Crystal record: Sn3Nb2SSe9 (P3m1)

This crystal was modelled from Hf3Zr2SSe9 (P3m1; itself made from HfSe2 by substitution) by replacing Hf by Sn, then replacing Zr by Nb.

Method
We optimised the atoms and lattice with plane-wave r2SCAN+rVV10 in VASP, keeping the symmetry. For comparison we relaxed it with rev-vdW-DF2 (VASP).

Computing times, on virtual CPUs of a shared AMD EPYC server
Method | k-points | One run
r2SCAN+rVV10 (VASP) | 9×9×1 | 3.4 min on 8 CPUs
rev-vdW-DF2 (VASP) | 9×9×1 | 3.7 min on 4 CPUs
TM (VASP) | 9×9×1 | 4.6 min on 2 CPUs
HSE06 (VASP) | 5×5×1 | 15 min on 16 CPUs
One run is the wall time to compute the 15-atom cell from scratch, at fixed geometry with those k-points, plus any analysis of its bands, orbitals and charges, which differs between methods.

The formation energy's elemental references include the S8 molecule. The density of states is a broadened average over interpolated bands, and can be 20% or more from the value at the Fermi level itself.

Structure
Trigonal, P3m1 (No. 156), with a = 3.690 Å, c = 30.900 Å
S 1b (1/3, 2/3, 0.0512)
Se 1c (2/3, 1/3, 0.1452), 1c (2/3, 1/3, 0.3432), 1b (1/3, 2/3, 0.2461), 1c (2/3, 1/3, 0.5507), 1b (1/3, 2/3, 0.4482), 1c (2/3, 1/3, 0.7528), 1b (1/3, 2/3, 0.6558), 1c (2/3, 1/3, 0.9514), 1b (1/3, 2/3, 0.8538)
Nb 1a (0, 0, 0.1956), 1a (0, 0, 0.8033)
Sn 1a (0, 0, 0.0037), 1a (0, 0, 0.3957), 1a (0, 0, 0.6032)

Properties
Formation energy (eV/atom): r2SCAN+rVV10 gives −0.621, rev-vdW-DF2 gives −0.512
Volume per atom (Å³): r2SCAN+rVV10 gives 24.29, rev-vdW-DF2 gives 24.03
Density of states within 0.4 eV of E_F (states/eV per atom): r2SCAN+rVV10 gives 0.28, rev-vdW-DF2 gives 0.32

It has no band gap in r2SCAN+rVV10, and the states at the Fermi level are mainly Nb d.